Relaxed structures: LaFeO3

One point defect at a time was put into LaFeO3: Fe vacancy; Fe-on-La antisite. The perfect cell has 40 atoms. Its lattice was held, and the atoms relaxed.

A neutral Fe vacancy in LaFeO3 (Imma), 40-atom cell, spin-polarized, relaxed in r2SCAN:
{"group": "C2/m", "cell": {"a": 11.215, "b": 11.075, "c": 9.665, "beta": 125.46}, "sites": [["Fe", "2b", 0, 0.5, 0], ["Fe", "4e", 0.25, 0.25, 0], ["Fe", "4h", 0, 0.252, 0.5], ["Fe", "4i", 0.2438, 0.5, 0.4916], ["La", "4i", 0.1205, 0, 0.7518], ["La", "4i", 0.1345, 0.5, 0.7606], ["La", "8j", 0.1158, 0.2384, 0.2432], ["O", "4i", 0.1636, 0.5, 0.2448], ["O", "4i", 0.175, 0, 0.2736], ["O", "8j", 0.0971, 0.3732, 0.4444], ["O", "8j", 0.1018, 0.1251, 0.4585], ["O", "8j", 0.1034, 0.3731, 0.959], ["O", "8j", 0.1209, 0.1332, 0.9597], ["O", "8j", 0.1667, 0.2545, 0.748]]}

A neutral Fe vacancy in LaFeO3 (Imma), 40-atom cell, spin-polarized, relaxed in PBEsol (doubtful):
{"group": "C2/m", "cell": {"a": 10.898, "b": 10.76, "c": 9.356, "beta": 125.62}, "sites": [["Fe", "2b", 0, 0.5, 0], ["Fe", "4e", 0.25, 0.25, 0], ["Fe", "4h", 0, 0.2509, 0.5], ["Fe", "4i", 0.2465, 0.5, 0.4926], ["La", "4i", 0.1199, 0, 0.7581], ["La", "4i", 0.1365, 0.5, 0.7586], ["La", "8j", 0.1184, 0.2386, 0.2409], ["O", "4i", 0.1589, 0.5, 0.2511], ["O", "4i", 0.161, 0, 0.2699], ["O", "8j", 0.109, 0.3765, 0.4632], ["O", "8j", 0.1106, 0.3727, 0.9681], ["O", "8j", 0.1116, 0.1234, 0.4698], ["O", "8j", 0.1203, 0.1301, 0.975], ["O", "8j", 0.1557, 0.25, 0.7532]]}

A neutral Fe-on-La antisite in LaFeO3 (Imma), 40-atom cell, spin-polarized, relaxed in r2SCAN:
{"group": "Fmm2", "cell": {"a": 11.075, "b": 15.745, "c": 11.215}, "sites": [["Fe", "4a", 0, 0, 0.3455], ["Fe", "8c", 0, 0.1201, 0.6143], ["Fe", "8c", 0, 0.1247, 0.129], ["Fe", "16e", 0.2482, 0.1221, 0.3778], ["La", "4a", 0, 0, 0.8725], ["La", "8b", 0.25, 0.25, 0.1214], ["La", "8c", 0, 0.2498, 0.3808], ["La", "8d", 0.2428, 0, 0.1302], ["O", "4a", 0, 0, 0.0839], ["O", "4a", 0, 0, 0.5285], ["O", "8b", 0.25, 0.25, 0.3318], ["O", "8c", 0, 0.2464, 0.1717], ["O", "8d", 0.2288, 0, 0.9211], ["O", "16e", 0.1166, 0.0903, 0.2653], ["O", "16e", 0.1255, 0.0994, 0.742], ["O", "16e", 0.1255, 0.147, 0.0049], ["O", "16e", 0.1279, 0.1547, 0.5022]]}

A neutral Fe-on-La antisite in LaFeO3 (Imma), 40-atom cell, spin-polarized, relaxed in PBEsol (doubtful):
{"group": "Fmm2", "cell": {"a": 10.76, "b": 15.211, "c": 10.898}, "sites": [["Fe", "4a", 0, 0, 0.3542], ["Fe", "8c", 0, 0.1227, 0.1295], ["Fe", "8c", 0, 0.1228, 0.6188], ["Fe", "16e", 0.2498, 0.1227, 0.3768], ["La", "4a", 0, 0, 0.8736], ["La", "8b", 0.25, 0.25, 0.1244], ["La", "8c", 0, 0.2462, 0.3788], ["La", "8d", 0.2488, 0, 0.1256], ["O", "4a", 0, 0, 0.0934], ["O", "4a", 0, 0, 0.5534], ["O", "8b", 0.25, 0.25, 0.3442], ["O", "8c", 0, 0.2477, 0.1584], ["O", "8d", 0.2382, 0, 0.9059], ["O", "16e", 0.1186, 0.1016, 0.26], ["O", "16e", 0.1241, 0.1064, 0.7447], ["O", "16e", 0.1242, 0.1406, 0.0026], ["O", "16e", 0.1287, 0.1457, 0.5044]]}
